Hf4In2BO (P-3m1)

Hf4In2BO was modelled from Ti4In2CO (P-3m1; itself made from Ti2AlN by substitution) by replacing C by B, then replacing Ti by Hf.

Structure relaxed by PBEsol in a DFT program. Relaxed separately: the machine-learned potential PET-OMat-S and r2SCAN.

Computing times, on virtual CPUs of a shared Intel Xeon (Granite Rapids) server
Method | k-points | One run
PBEsol | 14×14×3 | 2.5 min on 1 CPU
r2SCAN | 14×14×3 | 3.5 min on 1 CPU
PET-OMat-S | n/a | under 1 s on 1 CPU
One run is the wall time to compute the 8-atom cell from scratch, at fixed geometry with those k-points, plus any analysis of its bands, orbitals and charges, which differs between methods.

The density of states is a broadened average over interpolated bands, and can be 20% or more from the value at the Fermi level itself.

{"space_group": "P-3m1 (No. 164)", "abc_angstrom": [3.354, 3.354, 14.411], "angles": [90, 90, 120], "sites": [["B", "1a", 0, 0, 0], ["O", "1b", 0, 0, 0.5], ["Hf", "2d", 0.3333, 0.6667, 0.0869], ["Hf", "2d", 0.3333, 0.6667, 0.4188], ["In", "2d", 0.6667, 0.3333, 0.2559]]}

At 0 K, PET-OMat-S finds no imaginary vibration in a supercell of 32 atoms.

Formation energy (eV/atom): PBEsol gives −0.866, r2SCAN gives −0.898
Volume per atom (Å³): PBEsol gives 17.55, PET-OMat-S gives 18.24, r2SCAN gives 17.93
Bulk modulus (GPa): PET-OMat-S gives 107
Density of states at E_F (states/eV per atom): PBEsol gives 0.49, r2SCAN gives 0.46

It has no band gap in PBEsol, and the states at the Fermi level are mainly Hf d.